Relaxed structures: Rb2Na3Br5

Films of Rb2Na3Br5 with (010) faces were cut to different thicknesses. Each has the bulk's composition, and bare surfaces. Indices refer to the conventional cell of the ordered crystal (C2/m). The in-plane lattice was held at the bulk's, and all atoms relaxed.

Rb2Na3Br5 (C2/m), relaxed in r2SCAN+D3(BJ)-ATM:
{"group": "C2/m", "cell": {"a": 15.675, "b": 4.445, "c": 11.215, "beta": 125.24}, "sites": [["Br", "2d", 0, 0.5, 0.5], ["Br", "4i", 0.0848, 0.5, 0.9142], ["Br", "4i", 0.1934, 0, 0.3109], ["Na", "2a", 0, 0, 0], ["Na", "4i", 0.1146, 0.5, 0.3758], ["Rb", "4i", 0.1724, 0, 0.7676]]}

The (010) surface of Rb2Na3Br5 (C2/m), 4.5 Å film, relaxed in HSE06:
20
Lattice="13.1531 -0.0375 0 -1.9151 11.2011 0 0 0 15.2266" pbc="T T F"
Br 6.577 -0.019 5.94
Rb 3.644 1.488 6.019
Rb 7.594 9.676 6.019
Br 0.54 2.56 6.566
Br 10.698 8.603 6.566
Br 8.423 4.632 7.047
Br 2.815 6.531 7.047
Na 11.139 3.566 7.492
Na 0.099 7.598 7.492
Na 0 0 7.578
Na 5.619 5.582 7.648
Na 7.633 1.979 7.735
Na 3.605 9.185 7.735
Br 10.349 0.912 8.18
Br 0.889 10.252 8.18
Br 5.079 3.021 8.66
Br 6.159 8.142 8.66
Rb 1.975 4.094 9.208
Rb 9.263 7.07 9.208
Br -0.958 5.601 9.286

The (010) surface of Rb2Na3Br5 (C2/m), 4.5 Å film, relaxed in PBEsol:
20
Lattice="12.9627 -0.0001 0 -1.8561 11.0578 0 0 0 15.2266" pbc="T T F"
Br 6.481 0 5.919
Rb 3.594 1.492 6.025
Rb 7.513 9.566 6.025
Br 0.55 2.561 6.588
Br 10.557 8.497 6.588
Br 8.311 4.623 7.07
Br 2.796 6.435 7.07
Na 10.984 3.565 7.503
Na 0.122 7.492 7.503
Na 0 0 7.579
Na 5.553 5.529 7.648
Na 7.532 1.963 7.724
Na 3.575 9.094 7.724
Br 10.205 0.906 8.157
Br 0.901 10.152 8.157
Br 5.004 2.968 8.639
Br 6.103 8.089 8.639
Rb 1.959 4.037 9.202
Rb 9.147 7.021 9.202
Br -0.928 5.529 9.308

The (010) surface of Rb2Na3Br5 (C2/m), 4.5 Å film, relaxed in r2SCAN:
20
Lattice="13.0709 -0.0207 0 -1.8891 11.1313 0 0 0 15.2266" pbc="T T F"
Br 6.535 -0.01 5.944
Rb 3.622 1.518 5.987
Rb 7.559 9.593 5.987
Br 0.532 2.567 6.571
Br 10.65 8.544 6.571
Br 8.372 4.636 7.062
Br 2.81 6.475 7.062
Na 11.065 3.568 7.483
Na 0.117 7.542 7.483
Na 0 0 7.581
Na 5.591 5.555 7.646
Na 7.597 1.966 7.744
Na 3.585 9.144 7.744
Br 10.29 0.899 8.165
Br 0.892 10.212 8.165
Br 5.059 2.989 8.656
Br 6.123 8.122 8.656
Rb 1.969 4.038 9.24
Rb 9.213 7.073 9.24
Br -0.945 5.566 9.283

The (010) surface of Rb2Na3Br5 (C2/m), 6.7 Å film, relaxed in HSE06:
30
Lattice="13.1531 -0.0375 0 -1.9151 11.2011 0 0 0 17.4533" pbc="T T F"
Br 8.023 4.02 6.299
Br 3.215 7.143 6.299
Na 11.321 3.001 6.518
Br -0.958 5.601 6.547
Na -0.083 8.163 6.518
Rb 3.934 1.058 6.599
Br 0.794 1.898 6.592
Br 10.444 9.265 6.592
Rb 7.304 10.106 6.599
Na 5.619 5.582 6.799
Na 0 0 8.727
Br 6.577 -0.019 8.727
Br 10.325 1.395 8.727
Na 7.613 2.692 8.727
Br 4.7 3.596 8.727
Rb 1.45 4.648 8.727
Rb 9.788 6.515 8.727
Br 6.538 7.568 8.727
Na 3.625 8.472 8.727
Br 0.913 9.768 8.727
Na 5.619 5.582 10.654
Rb 3.934 1.058 10.854
Br 0.794 1.898 10.861
Na 11.321 3.001 10.935
Br -0.958 5.601 10.906
Na -0.083 8.163 10.935
Br 10.444 9.265 10.861
Rb 7.304 10.106 10.854
Br 8.023 4.02 11.154
Br 3.215 7.143 11.154

The (010) surface of Rb2Na3Br5 (C2/m), 6.7 Å film, relaxed in PBEsol:
30
Lattice="12.9627 -0.0001 0 -1.8561 11.0578 0 0 0 17.4533" pbc="T T F"
Br 7.993 4.016 6.334
Br 3.113 7.042 6.334
Na 11.083 3.01 6.533
Na 0.023 8.048 6.533
Rb 3.866 1.06 6.641
Br 0.771 1.89 6.622
Br -0.928 5.529 6.578
Br 10.336 9.168 6.622
Rb 7.241 9.997 6.641
Na 5.553 5.529 6.805
Na 0 0 8.727
Br 6.481 0 8.727
Br 10.172 1.358 8.727
Na 7.524 2.679 8.727
Br 4.653 3.561 8.727
Rb 1.421 4.575 8.727
Rb 9.686 6.483 8.727
Br 6.454 7.496 8.727
Na 3.583 8.379 8.727
Br 0.935 9.7 8.727
Na 5.553 5.529 10.648
Rb 3.866 1.06 10.812
Br 0.771 1.89 10.832
Br 10.336 9.168 10.832
Rb 7.241 9.997 10.812
Na 11.083 3.01 10.92
Br -0.928 5.529 10.876
Na 0.023 8.048 10.92
Br 7.993 4.016 11.12
Br 3.113 7.042 11.12

The (010) surface of Rb2Na3Br5 (C2/m), 6.7 Å film, relaxed in r2SCAN:
30
Lattice="13.0709 -0.0207 0 -1.8891 11.1313 0 0 0 17.4533" pbc="T T F"
Br 8.03 4.016 6.322
Br 3.151 7.094 6.322
Na 11.205 3.004 6.521
Br -0.945 5.566 6.546
Na -0.023 8.106 6.521
Rb 3.915 1.05 6.597
Br 0.778 1.897 6.61
Br 10.404 9.214 6.61
Rb 7.267 10.06 6.597
Na 5.591 5.555 6.805
Na 0 0 8.727
Br 6.535 -0.01 8.727
Br 10.266 1.379 8.727
Na 7.581 2.675 8.727
Br 4.694 3.584 8.727
Rb 1.445 4.628 8.727
Rb 9.737 6.482 8.727
Br 6.487 7.527 8.727
Na 3.6 8.436 8.727
Br 0.916 9.732 8.727
Na 5.591 5.555 10.648
Br 0.778 1.897 10.844
Br 10.404 9.214 10.844
Rb 3.915 1.05 10.856
Na 11.205 3.004 10.933
Br -0.945 5.566 10.907
Na -0.023 8.106 10.933
Rb 7.267 10.06 10.856
Br 8.03 4.016 11.131
Br 3.151 7.094 11.131

The (010) surface of Rb2Na3Br5 (C2/m), 8.9 Å film, relaxed in HSE06:
40
Lattice="13.1531 -0.0375 0 -1.9151 11.2011 0 0 0 19.6799" pbc="T T F"
Na 11.225 3.019 6.447
Br 8.098 4.138 6.361
Br 3.14 7.026 6.361
Na 0.013 8.144 6.447
Br 0.752 1.944 6.491
Br -0.958 5.601 6.522
Br 10.486 9.22 6.491
Rb 3.926 1.153 6.705
Rb 7.312 10.011 6.705
Na 5.619 5.582 6.994
Na 0 0 8.499
Br 6.577 -0.019 8.494
Rb 1.515 4.649 8.494
Rb 9.723 6.515 8.494
Br 10.372 1.372 8.642
Br 0.866 9.792 8.642
Na 7.607 2.654 8.692
Na 3.631 8.51 8.692
Br 4.767 3.613 8.875
Br 6.471 7.551 8.875
Br 0.852 1.969 10.805
Br 10.386 9.195 10.805
Na 11.165 2.89 10.988
Br 8.4 4.173 11.038
Br 2.838 6.991 11.038
Na 0.073 8.273 10.988
Rb 4.104 0.933 11.186
Br -0.958 5.601 11.186
Na 5.619 5.582 11.18
Rb 7.134 10.23 11.186
Na 0 0 12.686
Rb 1.693 4.429 12.975
Rb 9.545 6.735 12.975
Br 6.577 -0.019 13.158
Na 7.548 2.525 13.233
Br 4.867 3.638 13.189
Br 6.371 7.525 13.189
Na 3.69 8.638 13.233
Br 10.675 1.407 13.319
Br 0.563 9.757 13.319

The (010) surface of Rb2Na3Br5 (C2/m), 8.9 Å film, relaxed in PBEsol:
40
Lattice="12.9627 -0.0001 0 -1.8561 11.0578 0 0 0 19.6799" pbc="T T F"
Br 8.037 4.109 6.411
Br 3.07 6.948 6.411
Na 11.016 3.013 6.483
Br -0.928 5.529 6.535
Na 0.091 8.044 6.483
Br 0.74 1.931 6.554
Br 10.366 9.127 6.554
Rb 3.873 1.161 6.77
Rb 7.234 9.897 6.77
Na 5.553 5.529 7.013
Na 0 0 8.541
Rb 1.482 4.597 8.522
Rb 9.624 6.461 8.522
Br 6.481 0 8.561
Br 10.209 1.342 8.67
Na 7.507 2.646 8.728
Na 3.6 8.411 8.728
Br 0.897 9.716 8.67
Br 4.697 3.584 8.895
Br 6.409 7.474 8.895
Br 0.856 1.945 10.785
Br 10.251 9.113 10.785
Na 11.009 2.883 10.951
Br 8.307 4.187 11.01
Br 2.8 6.871 11.01
Na 0.098 8.175 10.951
Br -0.928 5.529 11.119
Na 5.553 5.529 11.139
Rb 4.071 0.932 11.158
Rb 7.036 10.126 11.158
Na 0 0 12.667
Rb 1.68 4.368 12.909
Rb 9.426 6.69 12.909
Br 6.481 0 13.145
Br 4.813 3.598 13.126
Br 6.294 7.46 13.126
Na 7.5 2.515 13.197
Na 3.606 8.542 13.197
Br 10.479 1.419 13.269
Br 0.627 9.638 13.269

The (010) surface of Rb2Na3Br5 (C2/m), 8.9 Å film, relaxed in r2SCAN:
40
Lattice="13.0709 -0.0207 0 -1.8891 11.1313 0 0 0 19.6799" pbc="T T F"
Br 8.072 4.104 6.388
Br 3.11 7.007 6.388
Br 0.742 1.936 6.528
Na 11.124 3.015 6.46
Br -0.945 5.566 6.53
Na 0.058 8.096 6.46
Br 10.44 9.174 6.528
Rb 3.919 1.159 6.703
Rb 7.263 9.952 6.703
Na 5.591 5.555 7.002
Na 0 0 8.531
Rb 1.497 4.628 8.537
Rb 9.684 6.483 8.537
Br 6.535 -0.01 8.55
Br 10.304 1.354 8.657
Na 7.567 2.645 8.725
Na 3.615 8.466 8.725
Br 0.878 9.757 8.657
Br 4.743 3.605 8.888
Br 6.439 7.505 8.888
Br 0.848 1.95 10.792
Br 10.334 9.16 10.792
Na 11.095 2.89 10.955
Br 8.358 4.181 11.023
Br 2.824 6.93 11.023
Na 0.087 8.221 10.955
Rb 4.093 0.928 11.143
Br -0.945 5.566 11.13
Na 5.591 5.555 11.149
Rb 7.088 10.183 11.143
Na 0 0 12.678
Rb 1.672 4.396 12.977
Rb 9.51 6.714 12.977
Br 6.535 -0.01 13.15
Na 7.538 2.52 13.22
Br 4.849 3.619 13.152
Br 6.333 7.491 13.152
Na 3.644 8.591 13.22
Br 10.59 1.431 13.292
Br 0.592 9.68 13.292

The (010) surface of Rb2Na3Br5 (C2/m), 8.9 Å film, relaxed in r2SCAN+D3(BJ)-ATM:
40
Lattice="12.9859 -0.0093 0 -1.8672 11.0592 0 0 0 19.6799" pbc="T T F"
Br 8.025 4.068 6.393
Br 3.094 6.982 6.393
Br 0.744 1.923 6.538
Na 11.042 2.999 6.468
Br -0.934 5.53 6.536
Na 0.076 8.051 6.468
Br 10.374 9.127 6.538
Rb 3.913 1.159 6.701
Rb 7.206 9.891 6.701
Na 5.559 5.525 7.009
Na 0 0 8.541
Rb 1.489 4.602 8.549
Rb 9.629 6.447 8.549
Br 6.493 -0.005 8.581
Br 10.237 1.343 8.665
Na 7.522 2.635 8.742
Na 3.597 8.415 8.742
Br 0.882 9.707 8.665
Br 4.714 3.589 8.899
Br 6.405 7.461 8.899
Br 0.846 1.936 10.781
Br 10.273 9.114 10.781
Na 11.023 2.88 10.938
Na 0.095 8.169 10.938
Br 8.309 4.172 11.015
Br 2.81 6.878 11.015
Rb 4.07 0.923 11.131
Br -0.934 5.53 11.099
Na 5.559 5.525 11.139
Rb 7.049 10.127 11.131
Na 0 0 12.671
Rb 1.647 4.366 12.979
Rb 9.472 6.684 12.979
Br 6.493 -0.005 13.144
Br 4.815 3.602 13.142
Br 6.304 7.448 13.142
Na 7.503 2.517 13.212
Na 3.616 8.533 13.212
Br 10.521 1.448 13.287
Br 0.598 9.602 13.287
